Relaxed structures: NiWO4

Films of NiWO4 with (001) faces were cut to different thicknesses. Each has the bulk's composition, and bare surfaces. The in-plane lattice was held at the bulk's, and all atoms relaxed.

NiWO4 (P2/c), spin-polarized, relaxed in PBEsol (Quantum ESPRESSO):
{"group": "P2/c", "cell": {"a": 4.527, "b": 5.618, "c": 4.889, "beta": 90.14}, "sites": [["Ni", "2f", 0.5, 0.3472, 0.75], ["O", "4g", 0.2236, 0.1099, 0.572], ["O", "4g", 0.2618, 0.3795, 0.0928], ["W", "2e", 0, 0.1781, 0.25]]}

The (001) surface of NiWO4 (P2/c), 4.9 Å film, spin-polarized, relaxed in PBEsol (Quantum ESPRESSO):
12
Lattice="4.5266 0 0 0 5.6187 0 0 0 17.1909" pbc="T T F"
O 1.08 2.42 6.469
O 0.817 5.234 6.537
W 0.375 1.11 7.426
Ni 1.901 3.815 7.42
O 3.287 1.887 7.9
O 3.369 4.771 8.181
O 1.153 0.848 9.01
O 1.235 3.732 9.291
Ni 2.621 1.804 9.771
W 4.147 4.508 9.765
O 3.705 0.384 10.653
O 3.442 3.199 10.722

The (001) surface of NiWO4 (P2/c), 7.4 Å film, spin-polarized, relaxed in PBEsol (Quantum ESPRESSO):
18
Lattice="4.5266 0 0 0 5.6187 0 0 0 19.6445" pbc="T T F"
O 1.074 2.248 6.576
O 0.912 5.138 6.553
W 0.235 0.948 7.425
Ni 2.118 3.67 7.365
O 3.255 1.996 7.915
O 3.507 4.929 8.274
O 1.049 0.673 9.037
O 1.176 3.437 9.055
Ni 2.26 1.979 9.822
W 4.523 4.575 9.822
O 3.471 0.673 10.607
O 3.344 3.437 10.59
O 1.013 4.929 11.371
O 1.265 1.996 11.73
W 4.285 0.948 12.219
Ni 2.402 3.67 12.28
O 3.446 2.248 13.068
O 3.608 5.138 13.092

The (001) surface of NiWO4 (P2/c), 9.8 Å film, spin-polarized, relaxed in PBEsol (Quantum ESPRESSO):
24
Lattice="4.5266 0 0 0 5.6187 0 0 0 22.098" pbc="T T F"
O 0.84 5.193 6.534
O 1.075 2.316 6.556
W 0.244 1.024 7.424
Ni 2.061 3.744 7.379
O 3.251 2.042 7.922
O 3.451 4.974 8.278
O 1.063 0.721 9.01
O 1.145 3.539 9.08
Ni 2.328 1.988 9.766
W 4.394 4.632 9.828
O 3.314 3.451 10.619
O 3.54 0.627 10.67
O 0.978 4.991 11.428
O 1.204 2.167 11.479
W 0.124 0.987 12.27
Ni 2.19 3.631 12.332
O 3.373 2.08 13.018
O 3.455 4.897 13.088
O 1.067 0.644 13.82
O 1.267 3.577 14.176
Ni 2.457 1.875 14.719
W 4.274 4.595 14.674
O 3.443 3.303 15.542
O 3.678 0.425 15.564
